Relaxed structures: ZnTe

In ZnTe, one Te atom in 18 was replaced by P or Sn. All runs used one cell of 36 atoms, in which the atoms and the lattice relaxed.

P substituting for Te in ZnTe (P63mc), 1 in 18, relaxed in r2SCAN:
{"group": "R3m", "cell": {"a": 12.84, "c": 21.164}, "sites": [["P", "3a", 0, 0, 0.9847], ["Te", "3a", 0, 0, 0.318], ["Te", "3a", 0, 0, 0.6513], ["Te", "9b", 0.1092, 0.2184, 0.1499], ["Te", "9b", 0.1105, 0.221, 0.8206], ["Te", "9b", 0.1108, 0.5554, 0.1516], ["Te", "18c", 0.0017, 0.3313, 0.9843], ["Zn", "3a", 0, 0, 0.0945], ["Zn", "3a", 0, 0, 0.4426], ["Zn", "3a", 0, 0, 0.7758], ["Zn", "9b", 0.0984, 0.1968, 0.9473], ["Zn", "9b", 0.1097, 0.5548, 0.2768], ["Zn", "9b", 0.1108, 0.5554, 0.9414], ["Zn", "18c", 0.0003, 0.3347, 0.4424]]}

P substituting for Te in ZnTe (P63mc), 1 in 18, relaxed in PBEsol:
{"group": "R3m", "cell": {"a": 12.738, "c": 20.986}, "sites": [["P", "3a", 0, 0, 0.6513], ["Te", "3a", 0, 0, 0.318], ["Te", "3a", 0, 0, 0.9847], ["Te", "9b", 0.109, 0.218, 0.8165], ["Te", "9b", 0.1106, 0.2211, 0.4873], ["Te", "9b", 0.1107, 0.5553, 0.8183], ["Te", "18c", 0.0019, 0.3313, 0.6509], ["Zn", "3a", 0, 0, 0.1094], ["Zn", "3a", 0, 0, 0.4424], ["Zn", "3a", 0, 0, 0.7614], ["Zn", "9b", 0.0986, 0.1973, 0.6139], ["Zn", "9b", 0.1096, 0.5548, 0.9435], ["Zn", "9b", 0.1108, 0.5554, 0.6081], ["Zn", "18c", 0.0002, 0.3347, 0.1091]]}

Sn substituting for Te in ZnTe (P63mc), 1 in 18, relaxed in r2SCAN:
{"group": "R3m", "cell": {"a": 12.87, "c": 21.505}, "sites": [["Sn", "3a", 0, 0, 0.6559], ["Te", "3a", 0, 0, 0.3172], ["Te", "3a", 0, 0, 0.9864], ["Te", "9b", 0.1102, 0.5551, 0.1492], ["Te", "9b", 0.1104, 0.5552, 0.8185], ["Te", "9b", 0.1109, 0.2218, 0.8212], ["Te", "18c", 0.0007, 0.3308, 0.652], ["Zn", "3a", 0, 0, 0.1099], ["Zn", "3a", 0, 0, 0.4407], ["Zn", "3a", 0, 0, 0.7741], ["Zn", "9b", 0.1088, 0.2175, 0.6048], ["Zn", "9b", 0.1102, 0.5551, 0.9423], ["Zn", "9b", 0.1102, 0.5551, 0.6103], ["Zn", "18c", 0.0007, 0.3362, 0.4425]]}

Sn substituting for Te in ZnTe (P63mc), 1 in 18, relaxed in PBEsol:
{"group": "R3m", "cell": {"a": 12.761, "c": 21.34}, "sites": [["Sn", "3a", 0, 0, 0.6565], ["Te", "3a", 0, 0, 0.317], ["Te", "3a", 0, 0, 0.9864], ["Te", "9b", 0.1102, 0.5551, 0.149], ["Te", "9b", 0.1103, 0.5551, 0.8184], ["Te", "9b", 0.1108, 0.2217, 0.8215], ["Te", "18c", 0.0009, 0.3304, 0.652], ["Zn", "3a", 0, 0, 0.11], ["Zn", "3a", 0, 0, 0.4404], ["Zn", "3a", 0, 0, 0.775], ["Zn", "9b", 0.1084, 0.2168, 0.6045], ["Zn", "9b", 0.1099, 0.5549, 0.6106], ["Zn", "9b", 0.11, 0.555, 0.9423], ["Zn", "18c", 0.0008, 0.3364, 0.4423]]}
